Relaxed structures: ScVMo2

Biaxial strain was applied to ScVMo2 in the (010) plane. Positive strain is tensile. Indices refer to the conventional cell of the ordered crystal (P2/m). The atoms and the rest of the lattice relaxed, so that the only stress is the imposed one.

ScVMo2 (P2/m), -1.5% biaxial strain in the (010) plane, relaxed in PBEsol:
{"group": "P2/m", "cell": {"a": 2.723, "b": 4.367, "c": 5.265, "beta": 98.51}, "sites": [["Mo", "2m", 0.2645, 0, 0.2409], ["Sc", "1f", 0, 0.5, 0.5], ["V", "1e", 0.5, 0.5, 0]]}

ScVMo2 (P2/m), +1.5% biaxial strain in the (010) plane, relaxed in PBEsol:
{"group": "P2/m", "cell": {"a": 2.806, "b": 4.214, "c": 5.426, "beta": 98.51}, "sites": [["Mo", "2m", 0.2681, 0, 0.2357], ["Sc", "1f", 0, 0.5, 0.5], ["V", "1e", 0.5, 0.5, 0]]}

ScVMo2 (P2/m), +3% biaxial strain in the (010) plane, relaxed in PBEsol:
{"group": "P2/m", "cell": {"a": 2.848, "b": 4.14, "c": 5.506, "beta": 98.51}, "sites": [["Mo", "2m", 0.2698, 0, 0.2325], ["Sc", "1f", 0, 0.5, 0.5], ["V", "1e", 0.5, 0.5, 0]]}

ScVMo2 (P2/m), +3% biaxial strain in the (010) plane, other dimensions held, relaxed in PBEsol:
{"group": "P2/m", "cell": {"a": 2.848, "b": 4.285, "c": 5.506, "beta": 98.51}, "sites": [["Mo", "2m", 0.2688, 0, 0.2327], ["Sc", "1f", 0, 0.5, 0.5], ["V", "1e", 0.5, 0.5, 0]]}
